Relaxed structures: MoCoGe4

Films of MoCoGe4 were cut with (010) or (110) faces. Each has the bulk's composition, and bare surfaces. Indices refer to the conventional cell of the ordered crystal (Pmc21). The in-plane lattice was held at the bulk's, and all atoms relaxed.

MoCoGe4 (Pmc21), relaxed in PBEsol:
{"group": "Pmc2_1", "cell": {"a": 3.426, "b": 8.07, "c": 6.341}, "sites": [["Co", "2b", 0.5, 0.4038, 0.2533], ["Ge", "2a", 0, 0.2192, 0.3607], ["Ge", "2a", 0, 0.4024, 0.9496], ["Ge", "2b", 0.5, 0.119, 0.0568], ["Ge", "2b", 0.5, 0.3175, 0.6354], ["Mo", "2a", 0, 0.0854, 0.7442]]}

The (010) surface of MoCoGe4 (Pmc21), 16.1 Å film, relaxed in r2SCAN:
24
Lattice="6.3541 0 0 0 3.4552 0 0 0 27.7616" pbc="T T F"
Ge 6.146 1.728 6.722
Mo 4.297 0 6.829
Ge 1.819 0 7.363
Ge 3.464 1.728 8.635
Ge 5.752 0 8.904
Co 1.03 1.728 8.907
Co 5.195 1.728 10.649
Ge 3.475 0 10.819
Ge 1.246 1.728 11.191
Ge 5.949 0 12.167
Ge 4.056 1.728 12.993
Mo 2.049 0 13.071
Mo 5.226 0 14.691
Ge 0.879 1.728 14.769
Ge 2.772 0 15.595
Ge 4.423 1.728 16.571
Ge 0.298 0 16.943
Co 2.017 1.728 17.112
Ge 2.575 0 18.858
Co 4.207 1.728 18.855
Ge 0.287 1.728 19.127
Ge 4.996 0 20.398
Mo 1.12 0 20.932
Ge 2.969 1.728 21.039

The (010) surface of MoCoGe4 (Pmc21), 16.1 Å film, relaxed in PBEsol:
24
Lattice="6.3413 0 0 0 3.4265 0 0 0 27.7616" pbc="T T F"
Ge 6.148 1.713 6.742
Mo 4.296 0 6.838
Ge 1.822 0 7.338
Ge 3.479 1.713 8.635
Ge 5.751 0 8.923
Co 1.049 1.713 8.922
Co 5.185 1.713 10.648
Ge 3.434 0 10.801
Ge 1.249 1.713 11.2
Ge 5.922 0 12.176
Ge 4.025 1.713 13.007
Mo 2.029 0 13.078
Mo 5.2 0 14.683
Ge 0.855 1.713 14.755
Ge 2.752 0 15.586
Ge 4.42 1.713 16.561
Ge 0.263 0 16.961
Co 2.015 1.713 17.114
Ge 2.58 0 18.839
Co 4.22 1.713 18.839
Ge 0.309 1.713 19.127
Ge 4.992 0 20.424
Mo 1.125 0 20.924
Ge 2.977 1.713 21.019

The (110) surface of MoCoGe4 (Pmc21), 9.5 Å film, relaxed in r2SCAN:
36
Lattice="6.3541 0 0 0 8.7963 0 0 0 21.8462" pbc="T T F"
Ge 0.558 8.459 6.54
Ge 2.725 4.31 6.731
Ge 5.351 3.039 6.946
Ge 4.183 7.171 6.9
Mo 1.416 2.078 7.531
Co 1.93 6.416 7.79
Mo 4.862 0.727 8.078
Co 4.536 5.138 8.189
Ge 2.458 8.622 8.235
Ge 0.618 4.484 8.252
Ge 6.09 7.145 8.766
Ge 3.52 2.886 8.939
Ge 0.413 1.149 9.685
Ge 2.825 5.627 9.805
Ge 5.418 4.352 10.28
Ge 4.012 8.44 10.27
Co 1.583 7.734 10.496
Mo 1.511 3.358 10.651
Mo 4.688 2.016 11.195
Co 4.76 6.437 11.35
Ge 2.241 1.022 11.566
Ge 0.835 5.731 11.576
Ge 6.002 8.544 12.041
Ge 3.59 4.226 12.161
Ge 0.343 2.488 12.907
Ge 2.913 7.025 13.08
Ge 3.795 0.891 13.594
Ge 5.635 5.549 13.611
Co 1.359 0.237 13.657
Mo 1.685 4.647 13.769
Co 5.107 7.755 14.057
Mo 4.594 3.297 14.315
Ge 2.174 2.335 14.9
Ge 1.006 7 14.946
Ge 5.902 1.064 15.115
Ge 3.735 5.711 15.306

The (110) surface of MoCoGe4 (Pmc21), 9.5 Å film, relaxed in PBEsol:
36
Lattice="6.3413 0 0 0 8.7676 0 0 0 21.8462" pbc="T T F"
Ge 0.535 8.419 6.611
Ge 2.727 4.317 6.748
Ge 5.34 3.029 6.975
Ge 4.177 7.152 6.951
Mo 1.407 2.09 7.564
Co 1.907 6.432 7.808
Mo 4.853 0.734 8.1
Co 4.538 5.128 8.203
Ge 0.63 4.49 8.265
Ge 2.447 8.627 8.272
Ge 6.063 7.129 8.881
Ge 3.504 2.864 8.956
Ge 0.403 1.156 9.702
Ge 2.827 5.612 9.801
Ge 5.412 4.316 10.276
Ge 4.008 8.42 10.281
Co 1.612 7.709 10.534
Mo 1.51 3.348 10.649
Mo 4.681 2.009 11.197
Co 4.783 6.416 11.313
Ge 2.241 1.041 11.57
Ge 0.837 5.705 11.565
Ge 5.997 8.512 12.045
Ge 3.574 4.201 12.145
Ge 0.334 2.492 12.89
Ge 2.892 6.996 12.965
Co 1.367 0.229 13.643
Ge 3.801 0.867 13.581
Ge 5.618 5.497 13.574
Mo 1.682 4.623 13.747
Co 5.078 7.692 14.038
Mo 4.577 3.267 14.282
Ge 2.169 2.328 14.871
Ge 1.007 6.972 14.895
Ge 5.898 1.04 15.099
Ge 3.706 5.706 15.235
